Relaxed structures: W2S3Se

The S and Se atoms of W2S3Se were arranged in different patterns on the sites that they share. All patterns used one cell of 12 atoms with 8 of these sites, and the atoms and the lattice relaxed.

W2S3Se (P-6m2), P-6m2 order with 20% unlike pairs, relaxed in rev-vdW-DF2 (Quantum ESPRESSO):
{"group": "P-6m2", "cell": {"a": 3.203, "c": 25.194}, "sites": [["S", "2g", 0, 0, 0.3169], ["S", "2h", "1/3", "2/3", 0.0622], ["S", "2h", "1/3", "2/3", 0.4378], ["Se", "2g", 0, 0, 0.1867], ["W", "1a", 0, 0, 0], ["W", "1b", 0, 0, 0.5], ["W", "2h", "1/3", "2/3", 0.2551]]}

W2S3Se (P-6m2), P-6m2 order with 15% unlike pairs, relaxed in rev-vdW-DF2 (Quantum ESPRESSO):
{"group": "P-6m2", "cell": {"a": 3.203, "c": 25.208}, "sites": [["S", "2g", 0, 0, 0.0622], ["S", "2h", "1/3", "2/3", 0.1832], ["S", "2h", "1/3", "2/3", 0.3076], ["Se", "2g", 0, 0, 0.432], ["W", "1c", "1/3", "2/3", 0], ["W", "1d", "1/3", "2/3", 0.5], ["W", "2g", 0, 0, 0.2454]]}

W2S3Se (P-3m1), relaxed in rev-vdW-DF2 (Quantum ESPRESSO):
{"group": "P-3m1", "cell": {"a": 3.203, "c": 25.205}, "sites": [["S", "2d", "1/3", "2/3", 0.0605], ["S", "2d", "1/3", "2/3", 0.1848], ["S", "2d", "1/3", "2/3", 0.6944], ["Se", "2d", "1/3", "2/3", 0.5642], ["W", "2d", "1/3", "2/3", 0.3674], ["W", "2d", "1/3", "2/3", 0.8773]]}
